Computed properties of MnAlO3 (R-3)

This crystal was built from TiAlO3 (R-3) by replacing Ti by Mn.

Method
VASP relaxed the cell in r2SCAN, with PBE PAW potentials (O, Al, Mn_pv), a 520 eV cutoff, Gaussian smearing of 0.1 eV. A copy was also relaxed with PBEsol (GPAW) and the machine-learned potential SevenNet-0.

Computing times, on virtual CPUs of a shared Intel Xeon server
Method | k-points | One run
r2SCAN (VASP) | 8×8×8 | not given
r2SCAN (GPAW) | 8×8×8 | 7.3 min on 8 CPUs
PBEsol (GPAW) | 8×8×8 | 2.4 min on 8 CPUs
r2SCAN-L (VASP) | 8×8×8 | not given
HSE06 (VASP) | 5×5×5 | not given
SevenNet-0 | n/a | under 1 s on 1 CPU
PBEsol+DMFT (w2dynamics) | 8×8×8 | not given
One run is the wall time to compute the 10-atom cell from scratch, at fixed geometry with those k-points, plus any analysis of its bands, orbitals and charges, which differs between methods. DMFT's k-points and times are for primitive cells, which can have fewer atoms, and one run covers its bands and all the iterations of its loop.

A machine-learned potential finds that this structure, once disturbed, distorts and gains at least 46 meV per atom. r2SCAN often misses the gap of magnetic compounds like this one. The formation energy's elemental references include antiferromagnetic fcc Mn. The density of states is a broadened average over interpolated bands, and can be 20% or more from the value at the Fermi level itself. Bulk MnAlO3 was computed with parallel spins. At its relaxed geometry under PBEsol, one antiparallel start ends about 25 meV per magnetic atom lower, so the moment, gap and stability given are not the ground state's.

Properties
Property | r2SCAN | PBEsol | SevenNet-0
Formation energy (eV/atom) | −2.639 | −2.225 | n/a
Spin moment per atom (μB) | 0.80 | 0.80 | n/a
Volume per atom (Å³) | 9.33 | 9.41 | 9.79
Density of states at E_F (states/eV per atom) | 0.56 | 0.59 | n/a

It has no band gap in r2SCAN, and the states at the Fermi level are mainly Mn d and O p. Dynamical mean-field theory (PBEsol+DMFT in w2dynamics; U = 6.8 eV and J = 0.76 eV on Mn d; a static U of 8 eV on O p) describes the paramagnet at 600 K. Such results depend on U and J, and a gap is typically 0.6 eV off. The paramagnet is an insulator, whose states are 58% Mn d just below the gap and 73% just above. It has a gap of about 0.7 eV and unscreened d moments of up to 3.9 μB.

Stability
At 0 K, SevenNet-0 finds it unstable, with imaginary vibration at the zone centre (down to 156i cm⁻¹).

Structure
The crystal is trigonal, R-3 (No. 148, hexagonal axes), with a = 4.912 Å, c = 13.398 Å. Its sites are O 18f (0.3559, 0.0355, 0.0877); Al 6c (0, 0, 0.1508); Mn 6c (0, 0, 0.3538).